Relaxed structures: NbCoNiAl

Films of NbCoNiAl with (110) faces were cut to different thicknesses. Each has the bulk's composition, and bare surfaces. The in-plane lattice was held at the bulk's, and all atoms relaxed.

NbCoNiAl (F-43m), spin-polarized, relaxed in r2SCAN:
{"group": "F-43m", "cell": {"a": 5.962}, "sites": [["Al", "4b", 0, 0, 0.5], ["Co", "4c", 0.25, 0.25, 0.25], ["Nb", "4a", 0, 0, 0], ["Ni", "4d", 0.25, 0.25, 0.75]]}

The (110) surface of NbCoNiAl (F-43m), 4.2 Å film, spin-polarized, relaxed in r2SCAN:
8
Lattice="5.9625 0 0 0 4.2161 0 0 0 15.0868" pbc="T T F"
Al 0.005 2.108 6.492
Nb 2.955 2.108 6.505
Co 4.519 0 6.622
Ni 1.465 0 6.68
Ni 4.446 2.108 8.407
Co 1.538 2.108 8.465
Al 2.986 0 8.595
Nb 5.936 0 8.581

The (110) surface of NbCoNiAl (F-43m), 4.2 Å film, spin-polarized, relaxed in PBEsol:
8
Lattice="5.9067 0 0 0 4.1767 0 0 0 15.0868" pbc="T T F"
Nb 2.963 2.088 6.508
Al 5.873 2.088 6.46
Ni 1.439 0 6.624
Co 4.492 0 6.743
Co 1.538 2.088 8.344
Ni 4.392 2.088 8.463
Nb 0.01 0 8.578
Al 2.92 0 8.627

The (110) surface of NbCoNiAl (F-43m), 6.3 Å film, spin-polarized, relaxed in r2SCAN:
12
Lattice="5.9625 0 0 0 4.2161 0 0 0 17.1735" pbc="T T F"
Nb 2.972 2.108 6.474
Al 5.952 2.108 6.516
Ni 1.504 0 6.645
Co 4.475 0 6.6
Al 3.001 0 8.587
Nb 5.947 0 8.587
Co 1.608 2.108 8.587
Ni 4.356 2.108 8.587
Ni 1.504 0 10.528
Co 4.475 0 10.574
Nb 2.972 2.108 10.699
Al 5.952 2.108 10.657

The (110) surface of NbCoNiAl (F-43m), 6.3 Å film, spin-polarized, relaxed in PBEsol:
12
Lattice="5.9067 0 0 0 4.1767 0 0 0 17.1735" pbc="T T F"
Nb 2.96 2.088 6.482
Al 5.874 2.088 6.506
Ni 1.474 0 6.635
Co 4.444 0 6.684
Al 2.958 0 8.587
Nb 5.903 0 8.587
Co 1.626 2.088 8.587
Ni 4.31 2.088 8.587
Ni 1.474 0 10.538
Co 4.444 0 10.489
Nb 2.96 2.088 10.692
Al 5.874 2.088 10.668

The (110) surface of NbCoNiAl (F-43m), 8.3 Å film, spin-polarized, relaxed in r2SCAN:
16
Lattice="5.9625 0 0 0 4.2161 0 0 0 19.2603" pbc="T T F"
Nb 3.012 2.108 6.426
Al 5.94 2.108 6.442
Ni 1.533 0 6.655
Co 4.449 0 6.665
Co 1.523 2.108 8.521
Ni 4.425 2.108 8.538
Al 2.981 0 8.613
Nb 5.95 0 8.559
Al 0 2.108 10.647
Ni 1.444 0 10.722
Co 4.505 0 10.74
Nb 2.968 2.108 10.701
Co 1.467 2.108 12.596
Ni 4.514 2.108 12.605
Nb 0.03 0 12.834
Al 2.959 0 12.818

The (110) surface of NbCoNiAl (F-43m), 8.3 Å film, spin-polarized, relaxed in PBEsol:
16
Lattice="5.9067 0 0 0 4.1767 0 0 0 19.2603" pbc="T T F"
Nb 2.968 2.088 6.467
Al 5.878 2.088 6.479
Ni 1.48 0 6.652
Co 4.449 0 6.7
Co 1.57 2.088 8.51
Ni 4.341 2.088 8.529
Al 2.952 0 8.629
Nb 5.895 0 8.587
Al 5.905 2.088 10.631
Ni 1.387 0 10.731
Nb 2.942 2.088 10.673
Co 4.524 0 10.75
Co 1.496 2.088 12.56
Ni 4.433 2.088 12.609
Nb 0.015 0 12.794
Al 2.925 0 12.782

The (110) surface of NbCoNiAl (F-43m), 10.4 Å film, spin-polarized, relaxed in r2SCAN (doubtful):
20
Lattice="5.9625 0 0 0 4.2161 0 0 0 21.3471" pbc="T T F"
Nb 3.004 2.108 6.437
Al 5.95 2.108 6.439
Ni 1.526 0 6.63
Co 4.453 0 6.623
Nb 5.951 0 8.543
Co 1.519 2.108 8.538
Ni 4.436 2.108 8.538
Al 2.985 0 8.578
Ni 1.477 0 10.674
Co 4.467 0 10.674
Nb 2.986 2.108 10.674
Al 5.955 2.108 10.674
Al 2.985 0 12.769
Nb 5.951 0 12.804
Co 1.519 2.108 12.809
Ni 4.436 2.108 12.809
Ni 1.526 0 14.717
Co 4.453 0 14.725
Nb 3.004 2.108 14.91
Al 5.95 2.108 14.908

The (110) surface of NbCoNiAl (F-43m), 10.4 Å film, spin-polarized, relaxed in PBEsol:
20
Lattice="5.9067 0 0 0 4.1767 0 0 0 21.3471" pbc="T T F"
Nb 2.969 2.088 6.468
Al 5.879 2.088 6.475
Ni 1.481 0 6.634
Co 4.447 0 6.697
Co 1.572 2.088 8.515
Ni 4.354 2.088 8.548
Nb -0.001 0 8.573
Al 2.951 0 8.605
Ni 1.435 0 10.674
Co 4.446 0 10.674
Nb 2.933 2.088 10.674
Al 5.901 2.088 10.674
Al 2.951 0 12.742
Nb -0.001 0 12.774
Co 1.572 2.088 12.832
Ni 4.354 2.088 12.8
Ni 1.481 0 14.713
Co 4.447 0 14.65
Nb 2.969 2.088 14.879
Al 5.879 2.088 14.872
